Relaxed structures: La2YScO6

In La2YScO6, every Sc atom was replaced by Al or Ti. Each began in the structure of La2YScO6, and the atoms and the lattice relaxed within its symmetry.

La2YAlO6 (P3m1), held on the lattice of La2YScO6, relaxed in PBEsol (VASP):
{"group": "P3m1", "cell": {"a": 3.736, "c": 11.647}, "sites": [["Al", "1a", 0, 0, 0.8576], ["La", "1c", "2/3", "1/3", 0.0912], ["La", "1c", "2/3", "1/3", 0.6204], ["O", "1a", 0, 0, 0.1749], ["O", "1a", 0, 0, 0.7039], ["O", "1b", "1/3", "2/3", 0.5139], ["O", "1b", "1/3", "2/3", 0.9881], ["O", "1c", "2/3", "1/3", 0.3384], ["O", "1c", "2/3", "1/3", 0.8497], ["Y", "1a", 0, 0, 0.3619]]}
